Relaxed structures: SnSe

In SnSe, one Sn atom in 16 was replaced by Mn, Te or Tl. All runs used one cell of 32 atoms, in which the atoms and the lattice relaxed.

SnSe (Fm-3m), relaxed in N12 (VASP):
{"group": "Fm-3m", "cell": {"a": 5.984}, "sites": [["Se", "4b", 0, 0, 0.5], ["Sn", "4a", 0, 0, 0]]}

Mn substituting for Sn in SnSe (Fm-3m), 1 in 16, spin-polarized, relaxed in r2SCAN (VASP):
{"group": "Im-3m", "cell": {"a": 11.983}, "sites": [["Mn", "2a", 0, 0, 0], ["Se", "8c", 0.25, 0.25, 0.25], ["Se", "12d", 0, 0.25, 0.5], ["Se", "12e", 0, 0, 0.2364], ["Sn", "6b", 0, 0, 0.5], ["Sn", "24h", 0, 0.2485, 0.2485]]}

Mn substituting for Sn in SnSe (Fm-3m), 1 in 16, spin-polarized, relaxed in PBEsol (GPAW):
{"group": "Im-3m", "cell": {"a": 11.821}, "sites": [["Mn", "2a", 0, 0, 0], ["Se", "8c", 0.25, 0.25, 0.25], ["Se", "12d", 0, 0.25, 0.5], ["Se", "12e", 0, 0, 0.2338], ["Sn", "6b", 0, 0, 0.5], ["Sn", "24h", 0, 0.2485, 0.2485]]}

Mn substituting for Sn in SnSe (Fm-3m), 1 in 16, spin-polarized, relaxed in N12 (VASP):
{"group": "Im-3m", "cell": {"a": 11.886}, "sites": [["Mn", "2a", 0, 0, 0], ["Se", "8c", 0.25, 0.25, 0.25], ["Se", "12d", 0, 0.25, 0.5], ["Se", "12e", 0, 0, 0.2321], ["Sn", "6b", 0, 0, 0.5], ["Sn", "24h", 0, 0.248, 0.248]]}

Te substituting for Sn in SnSe (Fm-3m), 1 in 16, relaxed in r2SCAN (VASP):
{"group": "Im-3m", "cell": {"a": 12.041}, "sites": [["Se", "8c", 0.25, 0.25, 0.25], ["Se", "12d", 0, 0.25, 0.5], ["Se", "12e", 0, 0, 0.2604], ["Sn", "6b", 0, 0, 0.5], ["Sn", "24h", 0, 0.2503, 0.2503], ["Te", "2a", 0, 0, 0]]}

Te substituting for Sn in SnSe (Fm-3m), 1 in 16, relaxed in PBEsol (GPAW):
{"group": "Im-3m", "cell": {"a": 11.88}, "sites": [["Se", "8c", 0.25, 0.25, 0.25], ["Se", "12d", 0, 0.25, 0.5], ["Se", "12e", 0, 0, 0.2562], ["Sn", "6b", 0, 0, 0.5], ["Sn", "24h", 0, 0.2504, 0.2504], ["Te", "2a", 0, 0, 0]]}

Te substituting for Sn in SnSe (Fm-3m), 1 in 16, relaxed in N12 (VASP):
{"group": "Im-3m", "cell": {"a": 11.96}, "sites": [["Se", "8c", 0.25, 0.25, 0.25], ["Se", "12d", 0, 0.25, 0.5], ["Se", "12e", 0, 0, 0.2581], ["Sn", "6b", 0, 0, 0.5], ["Sn", "24h", 0, 0.2506, 0.2506], ["Te", "2a", 0, 0, 0]]}

Tl substituting for Sn in SnSe (Fm-3m), 1 in 16, relaxed in r2SCAN (VASP):
{"group": "Im-3m", "cell": {"a": 12.044}, "sites": [["Se", "8c", 0.25, 0.25, 0.25], ["Se", "12d", 0, 0.25, 0.5], ["Se", "12e", 0, 0, 0.2579], ["Sn", "6b", 0, 0, 0.5], ["Sn", "24h", 0, 0.2491, 0.2491], ["Tl", "2a", 0, 0, 0]]}

Tl substituting for Sn in SnSe (Fm-3m), 1 in 16, relaxed in PBEsol (GPAW):
{"group": "Im-3m", "cell": {"a": 11.891}, "sites": [["Se", "8c", 0.25, 0.25, 0.25], ["Se", "12d", 0, 0.25, 0.5], ["Se", "12e", 0, 0, 0.2567], ["Sn", "6b", 0, 0, 0.5], ["Sn", "24h", 0, 0.2492, 0.2492], ["Tl", "2a", 0, 0, 0]]}

Tl substituting for Sn in SnSe (Fm-3m), 1 in 16, relaxed in N12 (VASP):
{"group": "Im-3m", "cell": {"a": 11.969}, "sites": [["Se", "8c", 0.25, 0.25, 0.25], ["Se", "12d", 0, 0.25, 0.5], ["Se", "12e", 0, 0, 0.2582], ["Sn", "6b", 0, 0, 0.5], ["Sn", "24h", 0, 0.2492, 0.2492], ["Tl", "2a", 0, 0, 0]]}
